Relaxed structures: CsLiHgF6

Films of CsLiHgF6 with (11-20) faces were cut to different thicknesses. Each has the bulk's composition, and bare surfaces. The in-plane lattice was held at the bulk's, and all atoms relaxed.

The (11-20) surface of CsLiHgF6 (P312), 5.5 Å film, relaxed in PBEsol:
18
Lattice="6.4876 0 0 0 9.4487 0 0 0 17.85" pbc="T T F"
F 5.022 6.965 6.241
F 2.368 6.509 6.814
Hg 3.587 8.029 7.022
F 4.67 0.224 7.195
F 2.188 9.295 7.59
Li 3.438 1.712 7.901
F 5.124 2.289 7.972
Cs 6.455 4.91 8.182
F 2.15 2.586 8.745
F 4.337 7.311 9.105
Cs 0.032 0.185 9.668
Li 3.05 6.436 9.949
F 1.364 7.014 9.878
F 4.299 4.57 10.26
F 1.818 4.948 10.655
Hg 2.9 3.305 10.828
F 4.12 1.784 11.036
F 1.466 2.241 11.609

The (11-20) surface of CsLiHgF6 (P312), 5.5 Å film, relaxed in r2SCAN:
18
Lattice="6.601 0 0 0 9.3852 0 0 0 17.85" pbc="T T F"
F 5.069 6.926 6.209
F 2.42 6.455 6.759
Hg 3.63 7.969 7.001
F 4.71 0.214 7.2
F 2.228 9.216 7.58
Li 3.477 1.69 7.931
F 5.121 2.327 8.087
Cs 6.563 4.924 8.19
F 2.172 2.513 8.799
F 4.429 7.205 9.051
Cs 0.038 0.231 9.66
F 1.48 7.02 9.763
Li 3.124 6.383 9.919
F 4.373 4.524 10.27
F 1.891 4.906 10.65
Hg 2.971 3.276 10.849
F 4.181 1.763 11.091
F 1.532 2.233 11.641

The (11-20) surface of CsLiHgF6 (P312), 8.2 Å film, relaxed in PBEsol:
27
Lattice="6.4876 0 0 0 9.4487 0 0 0 20.577" pbc="T T F"
F 4.581 6.752 6.443
F 5.092 2.224 6.73
F 4.528 0.143 6.913
Hg 3.437 8.015 7.394
Cs 6.487 4.481 7.451
Li 3.628 1.784 7.687
F 2.16 6.569 7.867
F 2.267 9.414 8.133
F 2.356 3.005 8.191
F 4.486 7.453 9.405
F 4.489 1.934 9.537
F 4.423 4.842 9.715
Hg 3.244 3.324 10.288
Li 3.244 6.465 10.288
Cs 0 9.258 10.288
F 2.064 4.842 10.861
F 1.998 1.934 11.04
F 2.002 7.453 11.172
F 4.132 3.005 12.386
F 4.221 9.414 12.444
F 4.327 6.569 12.71
Li 2.859 1.784 12.89
Cs 0.001 4.481 13.126
Hg 3.051 8.015 13.183
F 1.96 0.143 13.664
F 1.395 2.224 13.847
F 1.906 6.752 14.134

The (11-20) surface of CsLiHgF6 (P312), 8.2 Å film, relaxed in r2SCAN:
27
Lattice="6.601 0 0 0 9.3852 0 0 0 20.577" pbc="T T F"
F 4.633 6.673 6.534
F 5.142 2.236 6.747
F 4.585 0.126 6.946
Cs 0.022 4.477 7.504
Hg 3.508 7.952 7.487
Li 3.672 1.781 7.666
F 2.27 6.509 8.055
F 2.39 2.959 8.182
F 2.357 9.367 8.221
F 4.533 1.926 9.54
F 4.59 7.406 9.468
F 4.481 4.793 9.723
Hg 3.301 3.301 10.288
Li 3.301 6.43 10.288
Cs 0 9.253 10.288
F 2.12 4.793 10.854
F 2.068 1.926 11.037
F 2.011 7.406 11.109
F 4.211 2.959 12.395
F 4.244 9.367 12.356
F 4.331 6.509 12.522
Li 2.929 1.781 12.911
Cs 6.579 4.477 13.073
Hg 3.093 7.952 13.09
F 2.016 0.126 13.631
F 1.459 2.236 13.83
F 1.968 6.673 14.043

The (11-20) surface of CsLiHgF6 (P312), 10.9 Å film, relaxed in PBEsol:
36
Lattice="6.4876 0 0 0 9.4487 0 0 0 23.3039" pbc="T T F"
F 4.767 6.934 6.021
F 4.795 0.213 7.007
Hg 3.661 8.056 7.172
F 5.32 2.341 7.302
F 2.338 6.608 7.329
Cs 6.439 4.824 7.715
Li 3.786 1.685 7.905
F 2.501 9.363 8.093
F 2.542 3.096 8.386
F 5.01 7.212 8.884
F 4.09 1.617 9.969
F 4.773 4.599 10.15
Li 4.296 6.416 10.34
Cs 0.239 9.058 10.322
Hg 3.07 3.194 10.416
F 2.052 4.785 10.747
F 2.863 7.676 10.859
F 1.341 2.086 11.316
F 5.146 6.81 11.988
F 3.625 2.951 12.445
F 4.435 0.061 12.557
Hg 3.417 7.918 12.887
Li 2.192 1.692 12.964
Cs 6.249 4.334 12.982
F 1.714 9.323 13.154
F 2.397 6.341 13.335
F 1.477 2.488 14.42
F 3.946 7.821 14.918
F 3.986 4.638 15.211
Li 2.702 6.41 15.399
Cs 0.049 0.1 15.589
F 4.149 1.884 15.975
F 1.168 7.065 16.002
Hg 2.826 3.331 16.132
F 1.693 4.937 16.297
F 1.721 2.209 17.283
